Relaxed structures: La2YLuO6

Biaxial strain was applied to La2YLuO6 in the (0001) plane. Positive strain is tensile. The atoms and the rest of the lattice relaxed, so that the only stress is the imposed one.

La2YLuO6 (P3m1), -0.75% biaxial strain in the (0001) plane, relaxed in PBEsol (VASP):
{"group": "P3m1", "cell": {"a": 3.727, "c": 11.865}, "sites": [["La", "1c", "2/3", "1/3", 0.3821], ["La", "1c", "2/3", "1/3", 0.8891], ["Lu", "1b", "1/3", "2/3", 0.1316], ["O", "1a", 0, 0, 0.0052], ["O", "1a", 0, 0, 0.4987], ["O", "1b", "1/3", "2/3", 0.311], ["O", "1b", "1/3", "2/3", 0.818], ["O", "1c", "2/3", "1/3", 0.1643], ["O", "1c", "2/3", "1/3", 0.6686], ["Y", "1b", "1/3", "2/3", 0.6314]]}

La2YLuO6 (P3m1), -1.5% biaxial strain in the (0001) plane, relaxed in PBEsol (VASP):
{"group": "P3m1", "cell": {"a": 3.698, "c": 11.968}, "sites": [["La", "1c", "2/3", "1/3", 0.3819], ["La", "1c", "2/3", "1/3", 0.8888], ["Lu", "1b", "1/3", "2/3", 0.1315], ["O", "1a", 0, 0, 0.0055], ["O", "1a", 0, 0, 0.4991], ["O", "1b", "1/3", "2/3", 0.3103], ["O", "1b", "1/3", "2/3", 0.8172], ["O", "1c", "2/3", "1/3", 0.1651], ["O", "1c", "2/3", "1/3", 0.6693], ["Y", "1b", "1/3", "2/3", 0.6312]]}

La2YLuO6 (P3m1), -2.25% biaxial strain in the (0001) plane, relaxed in PBEsol (VASP):
{"group": "P3m1", "cell": {"a": 3.67, "c": 12.071}, "sites": [["La", "1c", "2/3", "1/3", 0.3817], ["La", "1c", "2/3", "1/3", 0.8886], ["Lu", "1b", "1/3", "2/3", 0.1314], ["O", "1a", 0, 0, 0.006], ["O", "1a", 0, 0, 0.4996], ["O", "1b", "1/3", "2/3", 0.3096], ["O", "1b", "1/3", "2/3", 0.8165], ["O", "1c", "2/3", "1/3", 0.1658], ["O", "1c", "2/3", "1/3", 0.67], ["Y", "1b", "1/3", "2/3", 0.6309]]}

La2YLuO6 (P3m1), -2.25% biaxial strain in the (0001) plane, other dimensions held, relaxed in PBEsol (VASP):
{"group": "P3m1", "cell": {"a": 3.67, "c": 11.763}, "sites": [["La", "1c", "2/3", "1/3", 0.3821], ["La", "1c", "2/3", "1/3", 0.8889], ["Lu", "1b", "1/3", "2/3", 0.1299], ["O", "1a", 0, 0, 0.0067], ["O", "1a", 0, 0, 0.5004], ["O", "1b", "1/3", "2/3", 0.3105], ["O", "1b", "1/3", "2/3", 0.8173], ["O", "1c", "2/3", "1/3", 0.165], ["O", "1c", "2/3", "1/3", 0.6697], ["Y", "1b", "1/3", "2/3", 0.6297]]}
